Crystal record: SrTi2Pt2 (I4/mmm)

This crystal was derived from SrZr2Pt2 (I4/mmm) by replacing Zr by Ti.

Our DFT code relaxed the cell in r2SCAN, with our DFT code's soft PAW datasets, plane waves to 500 eV, Gaussian smearing of 0.1 eV. A copy was also relaxed with PBEsol (our DFT code).

Computing times, on virtual CPUs of a shared AMD EPYC server
Method | k-points | One run
r2SCAN (our DFT code) | 9×9×9 | 46 s on 1 CPU
PBEsol (our DFT code) | 9×9×9 | 27 s on 1 CPU
MS2 (GPAW) | 9×9×9 | not given
MS1 (VASP) | 9×9×9 | not given
HSE06 (our DFT code) | 7×7×7 | 43 s on 4 CPUs
HSE12s (our DFT code) | 7×7×7 | 55 s on 4 CPUs
PBEsol+DMFT (w2dynamics) | 8×8×8 | not given
One run is the wall time to compute the 5-atom cell from scratch, at fixed geometry with those k-points, plus any analysis of its bands, orbitals and charges, which differs between methods. DMFT's k-points and times are for primitive cells, which can have fewer atoms, and one run covers its bands and all the iterations of its loop.

The plasma energy is the unscreened one, from the bands' slopes on the Fermi surface, which was sampled on a fine grid of its own, and not on the k-mesh. It is not the plasmon's energy, which is shifted by transitions between bands. Among metals that have been measured, Drude fits to optical data mostly come within 10% of such values for simple and noble metals. They are up to about 40% lower for transition metals and their compounds, and lower still for strongly correlated ones. The mean over directions is a root mean square. Spin-orbit coupling can matter with Pt: in tests on metals with 5d elements, it lowered the plasma energy by 5% typically and 17% at most. The resistivity is only the part that phonons cause in a perfect, ordered crystal, by the Boltzmann equation with harmonic phonons and no thermal expansion. In tests, half of 74 compounds measured 1.1 to 2 times r2SCAN's value, or 1.2 to 2.1 times PBEsol's, in part from their defects. A quarter measured more, carbides often several times as much, and a few about a third less than was computed. Spin-orbit coupling is left out, and can matter with Pt: in tests with Ta, W, Re, Ir and Pt, leaving it out put the resistivity 4 to 36% low. The mean over directions is the inverse of the mean conductivity, and is near a polycrystal's value.

The crystal is tetragonal (I4/mmm). Its primitive cell in JSON:
{"lattice_angstrom": [[0.0, -4.4321, 0.0], [-4.4321, 0.0, 0.0], [2.216, -2.216, -5.3255]], "species": ["Sr", "Ti", "Ti", "Pt", "Pt"], "fractional": [[0.0, 0.0, 0.0], [0.75, 0.75, 0.5], [0.25, 0.25, 0.5], [0.3718, 0.6282, 0.2563], [0.6282, 0.3718, 0.7437]]}

Property | Method and value
Formation energy (eV/atom) | r2SCAN gives −0.849, PBEsol gives −0.738
Volume per atom (Å³) | r2SCAN gives 20.92, PBEsol gives 20.42
Resistivity from phonons at 300 K (mean over directions), in μΩ cm | r2SCAN gives 23.9, PBEsol gives 20.8
Drude plasma energy (mean over directions), in eV | r2SCAN gives 3.33, PBEsol gives 3.35

It has no band gap in r2SCAN. It has none in HSE06 or HSE12s either. Dynamical mean-field theory (PBEsol+DMFT in w2dynamics; U = 3.7 eV and J = 0.57 eV on Ti d) describes the paramagnet at 600 K. Such results depend on U and J. The paramagnet is a Fermi liquid. It has a mass enhancement of 1.2 and no large unscreened d moment.

At 0 K, r2SCAN finds no imaginary vibration in a supercell of 135 atoms.